Relaxed structures: B6P

In B6P, one P atom in 4 was replaced by Si or S. All runs used one cell of 28 atoms, in which the atoms and the lattice relaxed.

Si substituting for P in B6P (R-3m), 1 in 4, relaxed in r2SCAN (VASP):
{"group": "R3m", "cell": {"a": 6.002, "c": 23.799}, "sites": [["B", "9b", 0.0218, 0.5109, 0.6533], ["B", "9b", 0.0233, 0.5117, 0.1518], ["B", "9b", 0.1036, 0.2071, 0.0589], ["B", "9b", 0.1058, 0.2115, 0.5585], ["B", "9b", 0.1779, 0.3558, 0.6812], ["B", "9b", 0.1799, 0.3598, 0.1794], ["B", "9b", 0.2082, 0.1041, 0.9418], ["B", "9b", 0.2086, 0.1043, 0.4406], ["P", "3a", 0, 0, 0.2992], ["P", "3a", 0, 0, 0.7027], ["P", "3a", 0, 0, 0.7969], ["Si", "3a", 0, 0, 0.2046]]}

Si substituting for P in B6P (R-3m), 1 in 4, relaxed in PBE (GPAW):
{"group": "R3m", "cell": {"a": 6.018, "c": 23.805}, "sites": [["B", "9b", 0.0223, 0.5112, 0.6533], ["B", "9b", 0.0238, 0.5119, 0.1518], ["B", "9b", 0.1032, 0.2064, 0.0589], ["B", "9b", 0.1052, 0.2104, 0.5586], ["B", "9b", 0.1782, 0.3563, 0.6812], ["B", "9b", 0.1803, 0.3606, 0.1795], ["B", "9b", 0.2075, 0.1037, 0.9417], ["B", "9b", 0.2078, 0.1039, 0.4405], ["P", "3a", 0, 0, 0.2993], ["P", "3a", 0, 0, 0.7025], ["P", "3a", 0, 0, 0.7972], ["Si", "3a", 0, 0, 0.2043]]}

S substituting for P in B6P (R-3m), 1 in 4, spin-polarized, relaxed in r2SCAN (VASP):
{"group": "R3m", "cell": {"a": 5.964, "c": 23.979}, "sites": [["B", "9b", 0.0209, 0.5105, 0.1515], ["B", "9b", 0.0229, 0.5114, 0.6537], ["B", "9b", 0.1036, 0.2072, 0.0591], ["B", "9b", 0.1052, 0.2105, 0.5582], ["B", "9b", 0.1779, 0.3557, 0.6815], ["B", "9b", 0.178, 0.356, 0.1791], ["B", "9b", 0.2077, 0.1038, 0.4405], ["B", "9b", 0.2097, 0.1049, 0.9419], ["P", "3a", 0, 0, 0.3086], ["P", "3a", 0, 0, 0.7026], ["P", "3a", 0, 0, 0.7962], ["S", "3a", 0, 0, 0.1959]]}

S substituting for P in B6P (R-3m), 1 in 4, spin-polarized, relaxed in PBE (GPAW):
{"group": "R3m", "cell": {"a": 5.976, "c": 23.996}, "sites": [["B", "9b", 0.0229, 0.5114, 0.1541], ["B", "9b", 0.0229, 0.5115, 0.6519], ["B", "9b", 0.1037, 0.2075, 0.5595], ["B", "9b", 0.1047, 0.2094, 0.0582], ["B", "9b", 0.1774, 0.3548, 0.1817], ["B", "9b", 0.1783, 0.3566, 0.6797], ["B", "9b", 0.207, 0.1035, 0.9408], ["B", "9b", 0.2102, 0.1051, 0.4418], ["P", "3a", 0, 0, 0.2036], ["P", "3a", 0, 0, 0.2976], ["P", "3a", 0, 0, 0.6919], ["S", "3a", 0, 0, 0.8037]]}
